Relaxed structures: Al2CO

One point defect at a time was put into Al2CO: C vacancy; O vacancy. The perfect cell has 32 atoms. Its lattice was held, and the atoms relaxed.

Al2CO (P-4m2), relaxed in r2SCAN+D3(BJ)-ATM (our DFT code):
{"group": "P-4m2", "cell": {"a": 3.269, "c": 4.122}, "sites": [["Al", "2g", 0, 0.5, 0.2399], ["C", "1a", 0, 0, 0], ["O", "1c", 0.5, 0.5, 0.5]]}

Al2CO (P-4m2), relaxed in MS1 (VASP):
{"group": "P-4m2", "cell": {"a": 3.283, "c": 4.143}, "sites": [["Al", "2g", 0, 0.5, 0.2395], ["C", "1a", 0, 0, 0], ["O", "1c", 0.5, 0.5, 0.5]]}

Al2CO (P-4m2), relaxed in WC (SIESTA):
{"group": "P-4m2", "cell": {"a": 3.313, "c": 4.121}, "sites": [["Al", "2g", 0, 0.5, 0.2397], ["C", "1a", 0, 0, 0], ["O", "1c", 0.5, 0.5, 0.5]]}

A neutral C vacancy in Al2CO (P-4m2), 32-atom cell, relaxed in r2SCAN (our DFT code):
{"group": "I-42m", "cell": {"a": 9.26, "c": 8.28}, "sites": [["Al", "8i", 0.1096, 0.1096, 0.8597], ["Al", "8i", 0.1293, 0.1293, 0.3812], ["Al", "16j", 0.1205, 0.3718, 0.1183], ["C", "2b", 0, 0, 0.5], ["C", "4c", 0, 0.5, 0], ["C", "8i", 0.2363, 0.2363, 0.9953], ["O", "16j", 0.0006, 0.2551, 0.2585]]}

A neutral C vacancy in Al2CO (P-4m2), 32-atom cell, relaxed in PBEsol (ABINIT):
{"group": "I-42m", "cell": {"a": 9.316, "c": 8.192}, "sites": [["Al", "8i", 0.1094, 0.1094, 0.8601], ["Al", "8i", 0.1297, 0.1297, 0.381], ["Al", "16j", 0.1207, 0.3718, 0.1195], ["C", "2b", 0, 0, 0.5], ["C", "4c", 0, 0.5, 0], ["C", "8i", 0.2362, 0.2362, 0.9954], ["O", "16j", 0.0007, 0.2546, 0.2586]]}

A neutral C vacancy in Al2CO (P-4m2), 32-atom cell, relaxed in r2SCAN+D3(BJ)-ATM (our DFT code):
{"group": "I-42m", "cell": {"a": 9.245, "c": 8.244}, "sites": [["Al", "8i", 0.1095, 0.1095, 0.8596], ["Al", "8i", 0.1294, 0.1294, 0.381], ["Al", "16j", 0.1205, 0.3718, 0.1186], ["C", "2b", 0, 0, 0.5], ["C", "4c", 0, 0.5, 0], ["C", "8i", 0.2362, 0.2362, 0.9953], ["O", "16j", 0.0006, 0.255, 0.2586]]}

A neutral C vacancy in Al2CO (P-4m2), 32-atom cell, relaxed in MS1 (VASP):
{"group": "I-42m", "cell": {"a": 9.287, "c": 8.287}, "sites": [["Al", "8i", 0.109, 0.109, 0.8592], ["Al", "8i", 0.1296, 0.1296, 0.3813], ["Al", "16j", 0.1203, 0.3716, 0.1183], ["C", "2b", 0, 0, 0.5], ["C", "4c", 0, 0.5, 0], ["C", "8i", 0.2358, 0.2358, 0.9955], ["O", "16j", 0.0004, 0.2553, 0.259]]}

A neutral C vacancy in Al2CO (P-4m2), 32-atom cell, relaxed in WC (SIESTA):
{"group": "I-42m", "cell": {"a": 9.372, "c": 8.242}, "sites": [["Al", "8i", 0.1084, 0.1084, 0.8607], ["Al", "8i", 0.1302, 0.1302, 0.3824], ["Al", "16j", 0.1206, 0.3716, 0.1187], ["C", "2b", 0, 0, 0.5], ["C", "4c", 0, 0.5, 0], ["C", "8i", 0.2356, 0.2356, 0.9955], ["O", "16j", 0.0007, 0.2545, 0.2591]]}

A neutral O vacancy in Al2CO (P-4m2), 32-atom cell, relaxed in r2SCAN (our DFT code):
{"group": "I-42m", "cell": {"a": 9.26, "c": 8.28}, "sites": [["Al", "8i", 0.1239, 0.1239, 0.8676], ["Al", "8i", 0.1258, 0.1258, 0.3754], ["Al", "16j", 0.1248, 0.3737, 0.1305], ["C", "16j", 0.0001, 0.2496, 0.7477], ["O", "2a", 0, 0, 0], ["O", "4c", 0, 0.5, 0], ["O", "8i", 0.2469, 0.2469, 0.0003]]}

A neutral O vacancy in Al2CO (P-4m2), 32-atom cell, relaxed in PBEsol (ABINIT):
{"group": "I-42m", "cell": {"a": 9.316, "c": 8.192}, "sites": [["Al", "8i", 0.1238, 0.1238, 0.8683], ["Al", "8i", 0.1253, 0.1253, 0.3775], ["Al", "16j", 0.1246, 0.3735, 0.1296], ["C", "16j", 0.0001, 0.2494, 0.7471], ["O", "2a", 0, 0, 0], ["O", "4c", 0, 0.5, 0], ["O", "8i", 0.2469, 0.2469, 0.0003]]}

A neutral O vacancy in Al2CO (P-4m2), 32-atom cell, relaxed in r2SCAN+D3(BJ)-ATM (our DFT code):
{"group": "I-42m", "cell": {"a": 9.245, "c": 8.244}, "sites": [["Al", "8i", 0.1239, 0.1239, 0.8679], ["Al", "8i", 0.1255, 0.1255, 0.3761], ["Al", "16j", 0.1247, 0.3737, 0.1302], ["C", "16j", 0.0001, 0.2496, 0.7475], ["O", "2a", 0, 0, 0], ["O", "4c", 0, 0.5, 0], ["O", "8i", 0.2469, 0.2469, 0.0003]]}

A neutral O vacancy in Al2CO (P-4m2), 32-atom cell, relaxed in MS1 (VASP):
{"group": "I-42m", "cell": {"a": 9.287, "c": 8.287}, "sites": [["Al", "8i", 0.1239, 0.1239, 0.8677], ["Al", "8i", 0.1252, 0.1252, 0.3757], ["Al", "16j", 0.1248, 0.3737, 0.1303], ["C", "16j", 0.0001, 0.2496, 0.7477], ["O", "2a", 0, 0, 0], ["O", "4c", 0, 0.5, 0], ["O", "8i", 0.2471, 0.2471, 0.0003]]}

A neutral O vacancy in Al2CO (P-4m2), 32-atom cell, relaxed in WC (SIESTA):
{"group": "I-42m", "cell": {"a": 9.372, "c": 8.242}, "sites": [["Al", "8i", 0.124, 0.124, 0.8676], ["Al", "8i", 0.1246, 0.1246, 0.3775], ["Al", "16j", 0.1246, 0.3733, 0.1307], ["C", "16j", 0.0002, 0.2492, 0.7469], ["O", "2a", 0, 0, 0], ["O", "4c", 0, 0.5, 0], ["O", "8i", 0.2469, 0.2469, 0.0005]]}
